Ba2MnTl2O6 (I4/mmm)

The starting structure is that of Tl2Ba2CuO6 (I4/mmm), with Cu replaced by Mn.

Method
VASP relaxed the atoms and the lattice in PBE+U, with PBE PAW potentials (O, Mn_pv, Ba_sv_GW, Tl_d), a 520 eV cutoff, Gaussian smearing of 0.05 eV, U = 3.9 eV on Mn d and 6×6×1 k-points along the computed cell's own vectors. r2SCAN was run once at that geometry, with no U, from the same starting spins. The spins are collinear and spin–orbit coupling is left out, so no moment has an orbital part. An atom's moment is the part within a sphere round it, so the atoms' moments needn't add up to the cell's. In a test, such moments on V to Ni lay typically 0.2 to 0.4 μB from measured ordered moments. In a test, a search of spin orders like the one below ended with antiparallel spins for three in four known antiferromagnets, and with parallel ones for seven in eight ferromagnets.

Computing times, on virtual CPUs of a shared Intel Xeon server
Method | k-points | Work | Runs | Total CPU time
PBE+U (VASP) | 6×6×1 | 1 cell of 22 atoms, relaxed | 10 | 7.9 h
r2SCAN (VASP) | 6×6×1 | 1 cell of 22 atoms, fixed geometry | 1 | 2.2 h
A total includes any relaxation, mostly from another method's geometry, and further runs for band edges, spin states, other properties or references, whose cells and meshes can differ.

A machine-learned potential finds that the relaxed structure, once disturbed, distorts and gains about 37 meV per atom or more. In a metal, r2SCAN tends to overstate moments. The PBE+U formation energy is against the pure elements, each relaxed by the same method but with no U on Mn. It includes the fitted corrections of Wang et al. (2021) that the Materials Project uses: −0.687 eV for each O and −1.668 eV for each Mn. In a test on known compounds, such values lay typically 0.05 eV per atom from measured enthalpies, and over 0.18 in one case of ten. It doesn't show whether the crystal is stable against other compounds.

Structure
The crystal is tetragonal (I4/mmm). Its 22-atom cell in fractional coordinates:
a, b, c = 3.983, 3.983, 22.955 Å; α, β, γ = 90°, 90°, 90°
O 0 0 0.2073
O 0.5 0.5 0.2927
O 0.5 0.5 0.1077
O 0 0 0.3923
O 0.5 0 0
O 0 0.5 0
O 0.5 0.5 0.7073
O 0 0 0.7927
O 0 0 0.6077
O 0.5 0.5 0.8923
O 0 0.5 0.5
O 0.5 0 0.5
Mn 0.5 0.5 0
Mn 0 0 0.5
Ba 0 0 0.0847
Ba 0.5 0.5 0.4153
Ba 0.5 0.5 0.5847
Ba 0 0 0.9153
Tl 0 0 0.3
Tl 0.5 0.5 0.2
Tl 0.5 0.5 0.8
Tl 0 0 0.7

Spin moments in μB, in the same order of atoms:
PBE+U: 0.01 −0.01 −0.02 0.02 −0.03 −0.03 −0.01 0.01 0.02 −0.02 0.03 0.03 4.14 −4.14 0.00 0.00 0.00 0.00 −0.01 0.01 0.01 −0.01
r2SCAN: 0.02 −0.02 −0.02 0.02 0.03 0.03 −0.02 0.02 0.02 −0.02 −0.03 −0.03 3.95 −3.95 0.00 0.00 0.00 0.00 −0.01 0.01 0.01 −0.01

Results
Net spin moment of the 22-atom cell: PBE+U gives 0.00 μB, r2SCAN gives 0.00 μB
Formation energy: PBE+U gives −1.991 eV/atom
Volume: PBE+U gives 16.55 Å³ per atom

In PBE+U the state given has antiparallel spins that cancel, and no gap or one of under 0.1 eV. Its spins started with sizes of 5 μB on Mn. The cell was doubled to hold this order. The crystal was first relaxed from a start with parallel spins, and two other patterns of signs were then tried at that geometry. The lower lay 3 meV per atom of Mn below the first state, so it was relaxed in its turn and is the one given. The first had parallel spins, with a net moment of 8.68 μB for this cell. So small a difference leaves the true order open. The relaxation kept the symmetry of the atoms and their starting spins. Any distortions of under 0.02 Å were then averaged out.